Hg3AsBi (Cmme)

This crystal was derived from Cd3AsSb (Cmme; itself made from Cd3As2 by substitution) by replacing Sb by Bi, then replacing Cd by Hg.

PBE: plane-wave DFT (VASP), gave the structure

Computing times, on virtual CPUs of a shared server
Method | k-points | One run
PBE (VASP) | 5×5×5 | 4.6 min on 1 CPU
LAK (VASP) | 5×5×5 | 4.5 min on 4 CPUs
One run is the wall time to compute the 10-atom cell from scratch, at fixed geometry with those k-points, plus any analysis of its bands, orbitals and charges, which differs between methods.

An atom moved by 1.1 Å as the cell relaxed, so its bonds may not be those that it was built with. The cell's proportions changed by 50% as it relaxed. A machine-learned potential finds that this structure, once disturbed, distorts and gains at least 79 meV per atom. The density of states is a broadened average over interpolated bands, and can be 20% or more from the value at the Fermi level itself.

Orthorhombic, Cmme (No. 67), with a = 6.498 Å, b = 10.806 Å, c = 8.238 Å
As 4c (0, 0, 0)
Hg 8l (1/4, 0, 0.301), 4g (0, 1/4, 0.009)
Bi 4f (1/4, 1/4, 1/2)

Property | PBE
Formation energy (eV/atom) | 0.154
Volume per atom (Å³) | 28.92
Density of states at E_F (states/eV per atom) | 0.34

It has no band gap in PBE, and the states at the Fermi level are mainly Hg s, Bi p and As p. Local-orbital AM05 in the program SIESTA disagrees on the volume per atom, giving 25.88 Å³. The machine-learned potential MACE-MPA-0 has no result, as it relaxes the parent to another structure.

In PBE it is unstable against its elements.